Relaxed structures: NbRh

Films of NbRh with (100) faces were cut to different thicknesses. Each has the bulk's composition, and bare surfaces. The in-plane lattice was held at the bulk's, and all atoms relaxed.

The (100) surface of NbRh (Pmma), 6.8 Å film, relaxed in r2SCAN:
6
Lattice="2.8437 0 0 0 4.8223 0 0 0 17.543" pbc="T T F"
Nb 0 1.599 6.602
Rh 1.422 4.02 6.555
Rh 1.422 2.215 8.772
Nb 0 4.58 8.772
Nb 0 1.599 10.941
Rh 1.422 4.02 10.988

The (100) surface of NbRh (Pmma), 6.8 Å film, relaxed in PBEsol:
6
Lattice="2.8238 0 0 0 4.7928 0 0 0 17.543" pbc="T T F"
Nb 0 1.586 6.607
Rh 1.412 3.992 6.573
Rh 1.412 2.205 8.772
Nb 0 4.562 8.772
Nb 0 1.586 10.936
Rh 1.412 3.992 10.97

The (100) surface of NbRh (Pmma), 13.6 Å film, relaxed in r2SCAN:
12
Lattice="2.8437 0 0 0 4.8223 0 0 0 24.3385" pbc="T T F"
Nb 0 2.359 6.365
Rh 1.422 4.756 6.624
Rh 1.422 2.371 8.598
Nb 0 4.769 8.836
Rh 1.422 4.036 11.02
Nb 0 1.662 11.055
Rh 1.422 0.786 13.319
Nb 0 3.16 13.283
Nb 0 0.053 15.502
Rh 1.422 2.451 15.741
Rh 1.422 0.066 17.714
Nb 0 2.463 17.973

The (100) surface of NbRh (Pmma), 13.6 Å film, relaxed in PBEsol:
12
Lattice="2.8238 0 0 0 4.7928 0 0 0 24.3385" pbc="T T F"
Nb 0 2.341 6.402
Rh 1.412 4.725 6.65
Rh 1.412 2.357 8.627
Nb 0 4.745 8.856
Rh 1.412 4.008 11.031
Nb 0 1.648 11.059
Rh 1.412 0.784 13.308
Nb 0 3.145 13.279
Nb 0 0.048 15.482
Rh 1.412 2.435 15.711
Rh 1.412 0.068 17.688
Nb 0 2.452 17.936

The (100) surface of NbRh (Pmma), 20.4 Å film, relaxed in r2SCAN:
18
Lattice="2.8437 0 0 0 4.8223 0 0 0 31.1339" pbc="T T F"
Nb 0 2.116 6.361
Rh 1.422 4.508 6.613
Rh 1.422 2.18 8.589
Nb 0 4.577 8.831
Nb 0 1.451 11.014
Rh 1.422 3.827 11.012
Rh 1.422 0.608 13.297
Nb 0 3.002 13.273
Nb 0 0.038 15.567
Rh 1.422 2.39 15.567
Rh 1.422 0.608 17.837
Nb 0 3.002 17.861
Nb 0 1.451 20.12
Rh 1.422 3.827 20.122
Nb 0 4.577 22.303
Rh 1.422 2.18 22.545
Rh 1.422 4.508 24.521
Nb 0 2.116 24.773

The (100) surface of NbRh (Pmma), 20.4 Å film, relaxed in PBEsol:
18
Lattice="2.8238 0 0 0 4.7928 0 0 0 31.1339" pbc="T T F"
Nb 0 2.043 6.427
Rh 1.412 4.415 6.657
Rh 1.412 2.18 8.647
Nb 0 4.563 8.869
Nb 0 1.461 11.042
Rh 1.412 3.824 11.043
Rh 1.412 0.633 13.308
Nb 0 3.013 13.294
Nb 0 0.034 15.567
Rh 1.412 2.382 15.567
Rh 1.412 0.633 17.826
Nb 0 3.013 17.84
Nb 0 1.461 20.092
Rh 1.412 3.824 20.091
Nb 0 4.563 22.265
Rh 1.412 2.18 22.487
Rh 1.412 4.415 24.477
Nb 0 2.043 24.707
